Computed properties of Nb3W3Co6Ag (Cm)

This crystal was modelled from Nb3W3Co6Ni (Cm; itself made from Nb6Co7 by substitution) by replacing Ni by Ag.

Method
The geometry is from PBEsol (420 eV cutoff) under symmetry constraints. Single-point runs followed with r2SCAN. Values from the machine-learned potential PET-OMat-S follow a separate relaxation.

Computing times, on virtual CPUs of a shared Intel Xeon (Granite Rapids) server
Method | k-points | One run
PBEsol | 8×8×4 | 63 s on 8 CPUs
r2SCAN | 8×8×4 | 7.5 min on 1 CPU
PET-OMat-S | n/a | under 1 s on 1 CPU
One run is the wall time to compute the 13-atom cell from scratch, at fixed geometry with those k-points, plus any analysis of its bands, orbitals and charges, which differs between methods.

The properties listed below are for a state with no moment on Co. The density of states is a broadened average over interpolated bands, and can be 20% or more from the value at the Fermi level itself.

Structure
The crystal is monoclinic (Cm). Its primitive cell in fractional coordinates:
a, b, c = 4.82, 4.82, 9.058 Å; α, β, γ = 105.5°, 105.5°, 60.05°
Co 0.9755 0.9755 0.0036
Co 0.5917 0.0853 0.7595
Co 0.0853 0.5917 0.7595
Co 0.4049 0.9115 0.228
Co 0.9113 0.9113 0.2379
Co 0.9115 0.4049 0.228
Ag 0.097 0.097 0.7826
Nb 0.1646 0.1646 0.4941
Nb 0.3661 0.3661 0.0508
Nb 0.6661 0.6661 0.969
W 0.8302 0.8302 0.4941
W 0.4511 0.4511 0.3539
W 0.5448 0.5448 0.639

Properties
Method | Formation energy (eV/atom) | Volume per atom (Å³) | Bulk modulus (GPa) | Density of states within 0.4 eV of E_F (states/eV per atom)
PBEsol | 0.008 | 13.34 | n/a | 1.10
PET-OMat-S | 0.049 | 13.85 | 209 | n/a
r2SCAN | n/a | n/a | n/a | 1.00

It has no band gap in PBEsol.

Stability
At 0 K, PET-OMat-S finds no imaginary vibration in a supercell of 52 atoms.